Tetragonal RbBiV2O6 from first principles

The starting structure is that of SrMoO3 (I4/mcm), with Mo replaced by V and Sr replaced by equal parts of Rb and Bi in one ordered arrangement.

We optimised the atoms and lattice with plane-wave r2SCAN in VASP, keeping the symmetry. We then ran WC (Quantum ESPRESSO) on the result. For comparison we relaxed it with PBEsol (VASP) and the machine-learned potential PET-OMat-S.

Computing times, on virtual CPUs of a shared Intel Xeon server
Method | k-points | One run
r2SCAN (VASP) | 7×7×7 | not given
r2SCAN (GPAW) | 7×7×7 | 5.5 min on 8 CPUs
PBEsol (VASP) | 7×7×7 | not given
WC (Quantum ESPRESSO) | 7×7×7 | not given
rSCAN (VASP) | 7×7×7 | not given
HSE06 (VASP) | 4×4×4 | not given
PET-OMat-S | n/a | under 1 s on 1 CPU
One run is the wall time to compute the 10-atom cell from scratch, at fixed geometry with those k-points, plus any analysis of its bands, orbitals and charges, which differs between methods.

A machine-learned potential finds that this structure, once disturbed, distorts and gains at least 84 meV per atom. r2SCAN tends to overstate a metal's moments. The density of states is a broadened average over interpolated bands, and can be 20% or more from the value at the Fermi level itself. The spins were started parallel, and another order may lie lower.

The crystal is tetragonal, I-42m (No. 121), with a = 5.447 Å, c = 7.787 Å. Its sites are O 8i (0.216, 0.216, 0.267), 4c (0, 1/2, 0); V 4d (0, 1/2, 1/4); Rb 2a (0, 0, 0); Bi 2b (0, 0, 1/2).

At 0 K, PET-OMat-S finds it unstable, with imaginary vibration at the zone centre (down to 621i cm⁻¹).

Property | Method and value
Formation energy (eV/atom) | r2SCAN gives −2.125
Spin moment per atom (μB) | r2SCAN gives 0.20, PBEsol gives 0.07, WC gives 0.07
Volume per atom (Å³) | r2SCAN gives 11.55, PET-OMat-S gives 12.16
Density of states at E_F (states/eV per atom) | r2SCAN gives 0.32, PBEsol gives 0.40, WC gives 0.43

It has no band gap in r2SCAN, and the states at the Fermi level are mainly V d.